Relaxed structures: LuRu2Si2

Films of LuRu2Si2 with (100) faces were cut to different thicknesses. Each has the bulk's composition, and bare surfaces. The in-plane lattice was held at the bulk's, and all atoms relaxed.

The (100) surface of LuRu2Si2 (I4/mmm), 4.2 Å film, relaxed in PBE:
10
Lattice="9.4798 0 0 0 4.1568 0 0 0 15.079" pbc="T T F"
Si 1.307 2.078 6.396
Si 8.173 2.078 6.396
Ru 2.428 0 6.541
Ru 7.052 0 6.541
Lu 4.74 2.078 6.919
Lu 0 0 8.16
Ru 2.312 2.078 8.538
Ru 7.167 2.078 8.538
Si 3.433 0 8.683
Si 6.047 0 8.683

The (100) surface of LuRu2Si2 (I4/mmm), 6.2 Å film, relaxed in PBE:
15
Lattice="9.4798 0 0 0 4.1568 0 0 0 17.158" pbc="T T F"
Ru 2.402 0 6.536
Ru 7.078 0 6.536
Si 1.244 2.078 6.471
Si 8.236 2.078 6.471
Lu 4.74 2.078 6.683
Lu 0 0 8.579
Si 3.515 0 8.579
Si 5.965 0 8.579
Ru 2.356 2.078 8.579
Ru 7.124 2.078 8.579
Lu 4.74 2.078 10.475
Ru 2.402 0 10.622
Ru 7.078 0 10.622
Si 1.244 2.078 10.687
Si 8.236 2.078 10.687

The (100) surface of LuRu2Si2 (I4/mmm), 8.3 Å film, relaxed in PBE:
20
Lattice="9.4798 0 0 0 4.1568 0 0 0 19.2371" pbc="T T F"
Ru 2.441 0 6.535
Ru 7.038 0 6.535
Si 1.275 2.078 6.472
Si 8.205 2.078 6.472
Lu 4.74 2.078 6.693
Lu 0 0 8.466
Si 3.525 0 8.616
Si 5.955 0 8.616
Ru 2.381 2.078 8.583
Ru 7.099 2.078 8.583
Si 1.215 2.078 10.621
Si 8.265 2.078 10.621
Ru 2.359 0 10.654
Ru 7.121 0 10.654
Lu 4.74 2.078 10.771
Lu 0 0 12.544
Ru 2.299 2.078 12.702
Ru 7.181 2.078 12.702
Si 3.465 0 12.765
Si 6.014 0 12.765
